Sc3Al2GaN6 (C2/m)

Sc3Al2GaN6 was modelled from ScAlN2 (P4/mmm; itself made from ScN by substitution) by replacing 33.3% of the Al by Ga in an ordered pattern.

Method
Our DFT code relaxed the cell in PBEsol, with our DFT code's soft PAW datasets, plane waves to 420 eV, Gaussian smearing of 0.1 eV. That geometry also served for the hybrid HSE06 (our DFT code). A copy was also relaxed with the machine-learned potential MACE-MPA-0.

Computing times, on virtual CPUs of a shared Intel Xeon (Granite Rapids) server
Method | k-points | One run
PBEsol (our DFT code) | 8×8×5 | 1.7 min on 1 CPU
r2SCAN (VASP) | 8×8×5 | not given
HSE06 (our DFT code) | 4×4×3 | 2.5 min on 2 CPUs
MACE-MPA-0 | n/a | under 1 s on 1 CPU
One run is the wall time to compute the 12-atom cell from scratch, at fixed geometry with those k-points, plus any analysis of its bands, orbitals and charges, which differs between methods.

Structure
The crystal is monoclinic (C2/m). Its primitive cell in fractional coordinates:
a, b, c = 4.308, 5.307, 6.119 Å; α, β, γ = 72.78°, 90°, 113.95°
N 0.8337 0.6674 0.8312
N 0.1667 0.3333 0.1667
N 0.4996 0.9993 0.5022
N 0.8416 0.6831 0.341
N 0.1667 0.3333 0.6667
N 0.4918 0.9835 0.9923
Ga 0.6667 0.3333 0.1667
Al 0 0 0.4996
Al 0.3333 0.6667 0.8338
Sc 0.9992 0.9983 0.9995
Sc 0.3342 0.6684 0.3338
Sc 0.6667 0.3333 0.6667

Properties
Band gap (eV): PBEsol gives 0.69, HSE06 gives 1.91
Formation energy (eV/atom): PBEsol gives −1.366, MACE-MPA-0 gives −1.261
Volume per atom (Å³): PBEsol gives 10.08, MACE-MPA-0 gives 10.43
Bulk modulus (GPa): PBEsol gives 219, MACE-MPA-0 gives 207
Harmonic-mean electron mass (m_e): PBEsol gives 0.229
Harmonic-mean hole mass (m_e): PBEsol gives 0.27

In PBEsol the gap is direct in this ordered cell; the valence edge is mainly N p; the conduction edge is mainly Sc d.

Stability
At 0 K, PBEsol finds no imaginary vibration at the zone centre, though MACE-MPA-0 finds it unstable, with imaginary vibration at the zone centre (down to 31i cm⁻¹).